Relaxed structures: KInTe2

In KInTe2, a fraction x of the K atoms was replaced by Na. Every composition used one cell of 16 atoms with 4 of these sites, and the atoms and the lattice relaxed.

K3NaIn4Te8 (P422), relaxed in PBEsol (VASP):
{"group": "P422", "cell": {"a": 8.472, "c": 7.24}, "sites": [["In", "2e", 0, 0.5, 0], ["In", "2f", 0, 0.5, 0.5], ["K", "1b", 0, 0, 0.5], ["K", "1c", 0.5, 0.5, 0], ["K", "1d", 0.5, 0.5, 0.5], ["Na", "1a", 0, 0, 0], ["Te", "8p", 0.1779, 0.3157, 0.2478]]}

KNaIn2Te4 (I422), relaxed in r2SCAN (VASP):
{"group": "I422", "cell": {"a": 8.562, "c": 7.331}, "sites": [["In", "4c", 0, 0.5, 0], ["K", "2b", 0, 0, 0.5], ["Na", "2a", 0, 0, 0], ["Te", "8j", 0.1782, 0.3218, 0.25]]}

KNaIn2Te4 (I422), relaxed in PBEsol (VASP):
{"group": "I422", "cell": {"a": 8.391, "c": 7.208}, "sites": [["In", "4c", 0, 0.5, 0], ["K", "2b", 0, 0, 0.5], ["Na", "2a", 0, 0, 0], ["Te", "8j", 0.1833, 0.3167, 0.25]]}

KNa3In4Te8 (P422), relaxed in PBEsol (VASP):
{"group": "P422", "cell": {"a": 8.3, "c": 7.165}, "sites": [["In", "2e", 0, 0.5, 0], ["In", "2f", 0, 0.5, 0.5], ["K", "1b", 0, 0, 0.5], ["Na", "1a", 0, 0, 0], ["Na", "1c", 0.5, 0.5, 0], ["Na", "1d", 0.5, 0.5, 0.5], ["Te", "8p", 0.1896, 0.3177, 0.248]]}
